Relaxed structures: TiPdSi

In TiPdSi, one Ti atom in 8 was replaced by Mg or Bi. All runs used one cell of 24 atoms, in which the atoms and the lattice relaxed.

TiPdSi (Pnma), relaxed in SCAN+rVV10 (VASP):
{"group": "Pnma", "cell": {"a": 6.296, "b": 3.749, "c": 7.334}, "sites": [["Pd", "4c", 0.1455, 0.25, 0.5628], ["Si", "4c", 0.2438, 0.75, 0.3746], ["Ti", "4c", 0.0302, 0.25, 0.1762]]}

Mg substituting for Ti in TiPdSi (Pnma), 1 in 8, relaxed in r2SCAN (VASP):
24
Lattice="-6.331 3.8006 -0.0033 6.331 3.8006 0.0033 -0.0038 -3.8006 -7.4135" pbc="T T T"
Pd -2.251 0.95 -6.96
Pd 4.112 0.95 -6.969
Si -4.709 0.95 -6.452
Si 1.632 0.95 -6.49
Ti -0.168 -0.962 -6.099
Ti -0.168 2.862 -6.099
Ti 2.972 2.826 -5.03
Ti -3.359 2.875 -5.033
Si -1.525 0.95 -4.688
Si 4.795 0.95 -4.651
Pd 0.888 0.95 -4.201
Pd 0.985 4.751 -4.105
Pd -0.969 -0.954 -3.236
Pd -0.969 2.854 -3.236
Si 1.487 2.789 -2.778
Si -4.844 2.912 -2.781
Mg -2.978 0.95 -2.388
Ti 3.334 0.95 -2.42
Ti 0.19 0.95 -1.284
Ti 0.198 4.751 -1.302
Si 4.741 2.819 -0.894
Si -1.589 2.882 -0.897
Pd 2.239 2.826 -0.483
Pd -4.092 2.875 -0.486

Mg substituting for Ti in TiPdSi (Pnma), 1 in 8, relaxed in PBEsol (GPAW):
24
Lattice="-6.2798 3.7886 -0.005 6.2798 3.7886 0.005 -0.0059 -3.7886 -7.3848" pbc="T T T"
Pd -2.232 0.947 -6.94
Pd 4.077 0.947 -6.945
Si 1.612 0.947 -6.468
Si -4.673 0.947 -6.423
Ti -0.175 -0.96 -6.072
Ti -0.175 2.854 -6.072
Ti 2.946 2.812 -5.009
Ti -3.333 2.871 -5.014
Si -1.519 0.947 -4.674
Si 4.755 0.947 -4.632
Pd 0.882 0.947 -4.184
Pd 0.974 4.736 -4.086
Pd -0.961 -0.948 -3.23
Pd -0.961 2.843 -3.23
Si 1.48 2.777 -2.765
Si -4.8 2.905 -2.77
Mg -2.953 0.947 -2.379
Ti 3.311 0.947 -2.409
Ti 0.193 0.947 -1.278
Ti 0.199 4.736 -1.304
Si 4.704 2.81 -0.892
Si -1.576 2.873 -0.897
Pd 2.218 2.815 -0.471
Pd -4.062 2.868 -0.476

Mg substituting for Ti in TiPdSi (Pnma), 1 in 8, relaxed in SCAN+rVV10 (VASP):
24
Lattice="-6.2835 3.784 -0.0023 6.2835 3.784 0.0023 -0.0027 -3.784 -7.3473" pbc="T T T"
Pd -2.225 0.946 -6.892
Pd 4.08 0.946 -6.904
Si -4.648 0.946 -6.394
Si 1.626 0.946 -6.441
Ti -0.157 -0.976 -6.048
Ti -0.157 2.868 -6.048
Ti 2.958 2.802 -4.977
Ti -3.325 2.874 -4.979
Si -1.504 0.946 -4.64
Si 4.781 0.946 -4.604
Pd 0.879 0.946 -4.174
Pd 0.992 4.73 -4.067
Pd -0.968 -0.946 -3.203
Pd -0.968 2.838 -3.203
Si 1.462 2.772 -2.759
Si -4.822 2.904 -2.761
Mg -2.967 0.946 -2.365
Ti 3.304 0.946 -2.408
Ti 0.181 0.946 -1.264
Ti 0.197 4.73 -1.295
Si 4.688 2.806 -0.884
Si -1.595 2.87 -0.886
Pd 2.22 2.813 -0.484
Pd -4.064 2.863 -0.487

Bi substituting for Ti in TiPdSi (Pnma), 1 in 8, relaxed in r2SCAN (VASP):
24
Lattice="-6.4258 3.8395 -0.0219 6.4258 3.8395 0.0219 -0.0258 -3.8395 -7.4644" pbc="T T T"
Pd -2.333 0.96 -7.029
Pd 4.174 0.96 -6.94
Si 1.635 0.96 -6.554
Si -4.789 0.96 -6.486
Ti -0.171 -1.002 -6.128
Ti -0.171 2.921 -6.128
Ti 3.004 2.817 -5.086
Ti -3.422 2.942 -5.108
Si -1.473 0.96 -4.852
Si 4.841 0.96 -4.629
Pd 0.878 0.96 -4.258
Pd 0.933 4.799 -4.151
Pd -0.967 -0.985 -3.257
Pd -0.967 2.905 -3.257
Si 1.447 2.76 -2.791
Si -4.979 2.999 -2.813
Bi -3.03 0.96 -2.54
Ti 3.345 0.96 -2.415
Ti 0.179 4.799 -1.299
Ti 0.19 0.96 -1.236
Si -1.576 2.935 -0.852
Si 4.85 2.825 -0.83
Pd 2.259 2.821 -0.455
Pd -4.167 2.939 -0.477

Bi substituting for Ti in TiPdSi (Pnma), 1 in 8, relaxed in PBEsol (GPAW):
24
Lattice="-6.3701 3.8246 -0.0214 6.3701 3.8246 0.0214 -0.0251 -3.8246 -7.4327" pbc="T T T"
Pd -2.307 0.956 -7.005
Pd 4.134 0.956 -6.919
Si -4.747 0.956 -6.454
Si 1.615 0.956 -6.531
Ti -0.174 -1.002 -6.102
Ti -0.174 2.915 -6.102
Ti 2.977 2.809 -5.061
Ti -3.393 2.928 -5.082
Si -1.467 0.956 -4.829
Si 4.798 0.956 -4.612
Pd 0.874 0.956 -4.243
Pd 0.925 4.781 -4.125
Pd -0.962 -0.974 -3.252
Pd -0.962 2.887 -3.252
Si 1.44 2.746 -2.779
Si -4.93 2.991 -2.8
Bi -3 0.956 -2.507
Ti 3.323 0.956 -2.403
Ti 0.178 4.781 -1.303
Ti 0.192 0.956 -1.229
Si -1.561 2.922 -0.853
Si 4.809 2.815 -0.832
Pd -4.129 2.925 -0.47
Pd 2.241 2.812 -0.449

Bi substituting for Ti in TiPdSi (Pnma), 1 in 8, relaxed in SCAN+rVV10 (VASP):
24
Lattice="-6.3804 3.8199 -0.0184 6.3804 3.8199 0.0184 -0.0217 -3.8199 -7.3952" pbc="T T T"
Pd -2.307 0.955 -6.957
Pd 4.149 0.955 -6.863
Si 1.638 0.955 -6.497
Si -4.736 0.955 -6.433
Ti -0.16 -1 -6.081
Ti -0.16 2.91 -6.081
Ti 2.993 2.809 -5.028
Ti -3.388 2.921 -5.046
Si -1.442 0.955 -4.801
Si 4.818 0.955 -4.576
Pd 0.881 0.955 -4.222
Pd 0.925 4.775 -4.127
Pd -0.957 -0.981 -3.225
Pd -0.957 2.891 -3.225
Si 1.43 2.753 -2.77
Si -4.95 2.977 -2.789
Bi -3.011 0.955 -2.524
Ti 3.308 0.955 -2.389
Ti 0.176 4.775 -1.288
Ti 0.183 0.955 -1.226
Si 4.794 2.814 -0.827
Si -1.587 2.916 -0.846
Pd 2.24 2.807 -0.451
Pd -4.141 2.922 -0.47
